Relaxed structures: PtNiGeSi

Films of PtNiGeSi with (010) faces were cut to different thicknesses. Each has the bulk's composition, and bare surfaces. Indices refer to the conventional cell of the ordered crystal (P21/m). The in-plane lattice was held at the bulk's, and all atoms relaxed.

PtNiGeSi (P21/m), relaxed in PBE (VASP):
{"group": "P2_1/m", "cell": {"a": 5.375, "b": 3.575, "c": 6.093, "beta": 90.03}, "sites": [["Ge", "2e", 0.2127, 0.75, 0.5826], ["Ni", "2e", 0.4996, 0.25, 0.7149], ["Pt", "2e", 0.0046, 0.75, 0.1896], ["Si", "2e", 0.329, 0.25, 0.0807]]}

The (010) surface of PtNiGeSi (P21/m), 3.6 Å film, relaxed in PBE (VASP):
8
Lattice="6.0932 0.0004 0 -0.0029 5.3756 0 0 0 14.7879" pbc="T T F"
Ge 3.045 1.411 5.793
Si -0.002 3.79 6.805
Pt 1.656 0.001 7.396
Pt 4.437 0 7.392
Ni 1.826 2.689 7.394
Ni 4.264 2.688 7.394
Si -0.001 1.586 7.983
Ge 3.045 3.965 8.995

The (010) surface of PtNiGeSi (P21/m), 5.4 Å film, relaxed in PBE (VASP):
12
Lattice="6.0932 0.0004 0 -0.0029 5.3756 0 0 0 16.5758" pbc="T T F"
Ge 3.481 1.128 6.433
Pt 1.175 0.076 6.596
Si 5.746 3.571 6.711
Ni 1.761 2.711 6.827
Si 0.418 1.673 8.288
Ni 4.232 2.647 8.288
Ge 2.568 4.334 8.288
Pt 4.857 5.346 8.288
Ni 1.761 2.711 9.749
Si 5.746 3.571 9.865
Pt 1.175 0.076 9.98
Ge 3.481 1.128 10.142

The (010) surface of PtNiGeSi (P21/m), 7.2 Å film, relaxed in PBE (VASP):
16
Lattice="6.0932 0.0004 0 -0.0029 5.3756 0 0 0 18.3637" pbc="T T F"
Ge 3.57 1.058 6.315
Pt 1.302 0.082 6.659
Si 5.894 3.577 6.67
Ni 1.876 2.686 6.8
Ni 4.388 2.643 8.134
Pt 4.929 5.333 8.192
Si 0.537 1.705 8.34
Ge 2.591 4.224 8.389
Ge 3.499 1.152 9.975
Si 5.554 3.671 10.024
Pt 1.162 0.043 10.172
Ni 1.702 2.733 10.229
Ni 4.214 2.69 11.563
Si 0.196 1.799 11.694
Pt 4.788 5.294 11.705
Ge 2.521 4.318 12.049
